Cubic Sc2AlTl from first principles

This crystal was derived from Sc2ZnIn (Fm-3m) by replacing Zn by Al, then replacing In by Tl.

r2SCAN: meta-GGA DFT (our DFT code), gave the structure
HSE06: hybrid DFT (our DFT code), relaxed for itself
PBEsol: plane-wave DFT (Quantum ESPRESSO), relaxed for itself
RPA@r2SCAN: random-phase approximation (VASP), at the r2SCAN geometry

Computing times, on virtual CPUs of a shared AMD EPYC server
Method | k-points | One run
r2SCAN (our DFT code) | 9×9×9 | 20 s on 1 CPU
r2SCAN (VASP) | 9×9×9 | not given
PBEsol (Quantum ESPRESSO) | 9×9×9 | not given
MS0 (VASP) | 9×9×9 | not given
MS2 (VASP) | 9×9×9 | not given
HSE06 (our DFT code) | 7×7×7 | 40 s on 2 CPUs
RPA@r2SCAN (VASP) | n/a | not given
One run is the wall time to compute the 4-atom cell from scratch, at fixed geometry with those k-points, plus any analysis of its bands, orbitals and charges, which differs between methods. The RPA's time for a cell covers about twenty starts of its program, on the primitive cell and several k-meshes, which count as one run.

A machine-learned potential finds that this structure, once disturbed, distorts and gains at least 20 meV per atom. The RPA's numerical error is about 5 meV per atom in a crystal with a clear gap and 15 in one without, or at times three times that, so it doesn't resolve smaller differences. The Fermi velocity is from interpolated bands, which at times puts it 10 to 20% too low. HSE06 tends to make a metal's bands too wide and its moments too large, so a GGA is often nearer to measurement. The density of states is a broadened average over interpolated bands, and can be 20% or more from the value at the Fermi level itself.

The crystal is cubic (Fm-3m). Its primitive cell in fractional coordinates:
a, b, c = 4.938, 4.938, 4.938 Å; α, β, γ = 60°, 60°, 60°
Sc 0.25 0.25 0.25
Sc 0.75 0.75 0.75
Al 0 0 0
Tl 0.5 0.5 0.5

Property | r2SCAN | HSE06 | PBEsol | RPA@r2SCAN
Formation energy (eV/atom) | −0.357 | −0.347 | −0.356 | −0.308
Volume per atom (Å³) | 21.28 | 21.32 | 20.70 | n/a
Bulk modulus (GPa) | n/a | 73 | n/a | n/a
Density of states at E_F (states/eV per atom) | 0.60 | 0.45 | 0.63 | n/a
Highest phonon at Γ (cm⁻¹) | 239 | 237 | 240 | n/a
Mean Fermi velocity (10⁵ m/s) | 3.1 | 4.0 | 3.0 | n/a

It has no band gap in r2SCAN, and the states at the Fermi level are mainly Sc d. It has none in HSE06 either.

At 0 K, r2SCAN finds no imaginary vibration at the zone centre, though the machine-learned potential PET-OMat-S finds almost no stiffness against one strain.